Ti4AsSbBi2 (P2/m)

Ti4AsSbBi2 was modelled from Sc4AsSbBi2 (P2/m) by replacing Sc by Ti.

How was it computed?
We optimised the atoms and lattice with plane-wave r2SCAN in our DFT code, keeping the symmetry. For comparison we relaxed it with the hybrid HSE06 (our DFT code) and PBEsol (our DFT code).

Computing times, on virtual CPUs of a shared AMD EPYC server
Method | k-points | One run
r2SCAN (our DFT code) | 6×9×6 | 99 s on 1 CPU
PBEsol (our DFT code) | 6×9×6 | 68 s on 1 CPU
r2SCAN+SOC (our DFT code) | 6×9×6 | 2.4 min on 2 CPUs
TM (VASP) | 6×9×6 | not given
HSE06 (our DFT code) | 5×7×5 | 58 s on 4 CPUs
One run is the wall time to compute the 8-atom cell from scratch, at fixed geometry with those k-points, plus any analysis of its bands, orbitals and charges, which differs between methods.

HSE06 tends to make a metal's bands too wide and its moments too large, so a GGA is often nearer to measurement. The density of states is a broadened average over interpolated bands, and can be 20% or more from the value at the Fermi level itself.

Where are the atoms?
data_Ti4AsSbBi2
_symmetry_space_group_name_H-M 'P2/m'
_symmetry_Int_Tables_number 10
_cell_length_a 6.826
_cell_length_b 3.862
_cell_length_c 6.901
_cell_angle_alpha 90
_cell_angle_beta 109.22
_cell_angle_gamma 90
loop_
_atom_site_label
_atom_site_fract_x
_atom_site_fract_y
_atom_site_fract_z
Ti1 0.2695 0 0.7141
Ti2 0.2856 0.5 0.2936
As1 0.5 0 0.5
Sb1 0 0.5 0.5
Bi1 0 0 0
Bi2 0.5 0.5 0

What does the calculation predict?
Formation energy (eV/atom): r2SCAN gives −0.412, HSE06 gives −0.377, PBEsol gives −0.382
Volume per atom (Å³): r2SCAN gives 21.47, HSE06 gives 21.03, PBEsol gives 20.81
Bulk modulus (GPa): PBEsol gives 95
Density of states at E_F (states/eV per atom): r2SCAN gives 0.67, HSE06 gives 0.42, PBEsol gives 0.67
Shear modulus (GPa): PBEsol gives 44
Debye temperature from elasticity (K): PBEsol gives 282

It has no band gap in r2SCAN, and the states at the Fermi level are mainly Ti d. It has none in HSE06 either.

What is known of its stability?
At 0 K, r2SCAN finds no imaginary vibration at the zone centre, though the machine-learned potential PET-MAD-S 1.6 finds a vibration that is very soft or unstable.